Relaxed structures: CsGdS2

In CsGdS2, every S atom was replaced by O, Se or Te. Each began in the structure of CsGdS2, and the atoms and the lattice relaxed within its symmetry.

CsGdS2 (P63/mmc), spin-polarized, relaxed in PBEsol (VASP):
{"group": "P6_3/mmc", "cell": {"a": 4.082, "c": 15.824}, "sites": [["Cs", "2c", "1/3", "2/3", 0.25], ["Gd", "2a", 0, 0, 0], ["S", "4f", "1/3", "2/3", 0.5923]]}

CsGdS2 (P63/mmc), spin-polarized, relaxed in SOGGA (VASP):
{"group": "P6_3/mmc", "cell": {"a": 4.063, "c": 15.78}, "sites": [["Cs", "2c", "1/3", "2/3", 0.25], ["Gd", "2a", 0, 0, 0], ["S", "4f", "1/3", "2/3", 0.5925]]}

CsGdS2 (P63/mmc), spin-polarized, relaxed in r2SCAN (VASP):
{"group": "P6_3/mmc", "cell": {"a": 4.132, "c": 16.116}, "sites": [["Cs", "2c", "1/3", "2/3", 0.25], ["Gd", "2a", 0, 0, 0], ["S", "4f", "1/3", "2/3", 0.5916]]}

CsGdO2 (P63/mmc), spin-polarized, relaxed in PBEsol (VASP):
{"group": "P6_3/mmc", "cell": {"a": 3.56, "c": 13.522}, "sites": [["Cs", "2c", "1/3", "2/3", 0.25], ["Gd", "2a", 0, 0, 0], ["O", "4f", "1/3", "2/3", 0.5839]]}

CsGdO2 (P63/mmc), spin-polarized, relaxed in SOGGA (VASP):
{"group": "P6_3/mmc", "cell": {"a": 3.55, "c": 13.479}, "sites": [["Cs", "2c", "1/3", "2/3", 0.25], ["Gd", "2a", 0, 0, 0], ["O", "4f", "1/3", "2/3", 0.5841]]}

CsGdO2 (P63/mmc), spin-polarized, relaxed in r2SCAN (VASP):
{"group": "P6_3/mmc", "cell": {"a": 3.591, "c": 13.701}, "sites": [["Cs", "2c", "1/3", "2/3", 0.25], ["Gd", "2a", 0, 0, 0], ["O", "4f", "1/3", "2/3", 0.5833]]}

CsGdTe2 (P63/mmc), spin-polarized, relaxed in SOGGA (VASP):
{"group": "P6_3/mmc", "cell": {"a": 4.479, "c": 17.465}, "sites": [["Cs", "2c", "1/3", "2/3", 0.25], ["Gd", "2a", 0, 0, 0], ["Te", "4f", "1/3", "2/3", 0.5969]]}

CsGdTe2 (P63/mmc), spin-polarized, relaxed in r2SCAN (VASP):
{"group": "P6_3/mmc", "cell": {"a": 4.581, "c": 17.828}, "sites": [["Cs", "2c", "1/3", "2/3", 0.25], ["Gd", "2a", 0, 0, 0], ["Te", "4f", "1/3", "2/3", 0.5956]]}

CsGdSe2 (P63/mmc), held on the lattice of CsGdS2, spin-polarized, relaxed in PBEsol (VASP):
{"group": "P6_3/mmc", "cell": {"a": 4.082, "c": 15.824}, "sites": [["Cs", "2c", "1/3", "2/3", 0.25], ["Gd", "2a", 0, 0, 0], ["Se", "4f", "1/3", "2/3", 0.5981]]}

CsGdSe2 (P63/mmc), held on the lattice of CsGdS2, spin-polarized, relaxed in SOGGA (VASP):
{"group": "P6_3/mmc", "cell": {"a": 4.063, "c": 15.781}, "sites": [["Cs", "2c", "1/3", "2/3", 0.25], ["Gd", "2a", 0, 0, 0], ["Se", "4f", "1/3", "2/3", 0.5984]]}

CsGdSe2 (P63/mmc), held on the lattice of CsGdS2, spin-polarized, relaxed in r2SCAN (VASP):
{"group": "P6_3/mmc", "cell": {"a": 4.133, "c": 16.119}, "sites": [["Cs", "2c", "1/3", "2/3", 0.25], ["Gd", "2a", 0, 0, 0], ["Se", "4f", "1/3", "2/3", 0.5972]]}
